Crystal record: Cu3CrMn2O6 (C2/m)

The starting structure is that of Cu3V2NiO6 (C2), with Ni replaced by Cr, and V replaced by Mn.

Method
VASP relaxed the atoms and the lattice in PBE+U, with PBE PAW potentials (O, Cr_pv, Mn_pv, Cu), a 520 eV cutoff, Gaussian smearing of 0.05 eV, U = 3.7 eV on Cr d, U = 3.9 eV on Mn d and 5×5×4 k-points along the computed cell's own vectors. r2SCAN was run once at that geometry, with no U, from the same starting spins. Its potential for Cr has the 3p shell in the core. The spins are collinear and spin–orbit coupling is left out, so no moment has an orbital part. An atom's moment is the part within a sphere round it, so the atoms' moments needn't add up to the cell's. In a test, such moments on V to Ni lay typically 0.2 to 0.4 μB from measured ordered moments. In a test, a search of spin orders like the one below ended with antiparallel spins for three in four known antiferromagnets, and with parallel ones for seven in eight ferromagnets.

Computing times, on virtual CPUs of a shared server
Method | k-points | Work | Runs | Total CPU time
PBE+U (VASP) | 5×5×4 | 1 cell of 12 atoms, relaxed | 7 | 3.9 h
r2SCAN (VASP) | 5×5×4 | 1 cell of 12 atoms, fixed geometry | 1 | 22 min
A total includes any relaxation, mostly from another method's geometry, and further runs for band edges, spin states, other properties or references, whose cells and meshes can differ.

In a metal, r2SCAN tends to overstate moments. The PBE+U formation energy is against the pure elements, each relaxed by the same method but with no U on Cr or Mn. It includes the fitted corrections of Wang et al. (2021) that the Materials Project uses: −0.687 eV for each O, −1.999 eV for each Cr and −1.668 eV for each Mn. In a test on known compounds, such values lay typically 0.05 eV per atom from measured enthalpies, and over 0.18 in one case of ten. It doesn't show whether the crystal is stable against other compounds.

Structure
The crystal is monoclinic (C2/m). Its 12-atom cell in extended XYZ format, in Å:
12
Lattice="2.761 -4.5141 0.0442 2.761 4.5141 0.0442 -1.7076 0 5.7021" pbc="T T T"
O 1.824 1.504 1.019
O 1.991 1.504 4.771
O 4.696 -0.02 1.11
O 1.935 -1.486 1.065
O 1.879 -1.486 4.725
O -0.882 -0.02 4.681
Cr 2.761 -3.01 0.044
Mn 2.761 -0.007 0.044
Mn 2.761 3.016 0.044
Cu 1.907 1.504 2.895
Cu 1.907 -1.454 2.895
Cu 1.907 4.463 2.895

Spin moments in μB, in the same order of atoms:
PBE+U: −0.08 −0.08 −0.02 −0.02 −0.02 −0.02 2.99 4.00 4.00 −0.04 −0.04 −0.04
r2SCAN: −0.04 −0.04 0.03 0.03 0.03 0.03 2.93 3.85 3.85 −0.01 −0.02 −0.02

Results
Net spin moment of the 12-atom cell: PBE+U gives 11.00 μB, r2SCAN gives 11.00 μB
Formation energy: PBE+U gives −1.604 eV/atom
Volume: PBE+U gives 11.90 Å³ per atom

In PBE+U the state given has parallel spins, and no gap or one of under 0.1 eV. Its spins started with sizes of 4 μB on Cr, 5 μB on Mn and 1 μB on Cu. The crystal was first relaxed from a start with parallel spins, and two other patterns of signs were then tried at that geometry. The first state is the one given. The nearest other had antiparallel spins that cancel, and lay within 1 meV per atom of Cr or Mn of it, above or below. So small a difference leaves the true order open. The relaxation kept the symmetry of the atoms and their starting spins. Any distortions of under 0.02 Å were then averaged out. The crystal started in the space group C2 and ended in C2/m.